Computed properties of Sc6HfZr (Pm)

This crystal was modelled from Sc3Zr (P21/m) by making a 1 + 1 superlattice of Zr and Hf (010) planes ({11-20} on the underlying hexagonal axes).

The geometry is from r2SCAN (VASP, 450 eV cutoff) under symmetry constraints. Values from PBEsol (VASP) and the machine-learned potential PET-OMAD-S follow a separate relaxation.

Computing times, on virtual CPUs of a shared Intel Xeon server
Method | k-points | One run
r2SCAN (VASP) | 11×5×5 | not given
r2SCAN (GPAW) | 11×5×5 | 15 min on 8 CPUs
PBEsol (VASP) | 11×5×5 | not given
TM (VASP) | 11×5×5 | not given
PET-OMAD-S | n/a | under 1 s on 1 CPU
One run is the wall time to compute the 8-atom cell from scratch, at fixed geometry with those k-points, plus any analysis of its bands, orbitals and charges, which differs between methods.

The density of states is a broadened average over interpolated bands, and can be 20% or more from the value at the Fermi level itself. The k-mesh alone can make changes of about 3% in the density of states, so its trend here is hardly resolved. A review of the runs doubts the density of states, as the average over energy may be far from the value at the Fermi level itself, and can even change the other way.

{"space_group": "Pm (No. 6)", "abc_angstrom": [7.681, 3.282, 7.743], "angles": [90, 96.06, 90], "sites": [["Sc", "1b", 0.9208, 0.5, 0.8359], ["Sc", "1a", 0.0816, 0, 0.1617], ["Sc", "1b", 0.8306, 0.5, 0.4138], ["Sc", "1a", 0.1718, 0, 0.5886], ["Sc", "1b", 0.4169, 0.5, 0.3252], ["Sc", "1a", 0.5816, 0, 0.675], ["Hf", "1b", 0.3378, 0.5, 0.9178], ["Zr", "1a", 0.6589, 0, 0.0821]]}

Method | Formation energy (eV/atom) | Volume per atom (Å³) | Bulk modulus (GPa) | Density of states within 0.4 eV of E_F (states/eV per atom)
r2SCAN | 0.003 | 24.26 | n/a | 1.43
PBEsol | 0.001 | 23.07 | n/a | 1.49
PET-OMAD-S | −0.002 | 23.05 | 57 | n/a

It has no band gap in r2SCAN, and the states at the Fermi level are mainly Sc d.

At 0 K, PET-OMAD-S finds no imaginary vibration in a supercell of 32 atoms.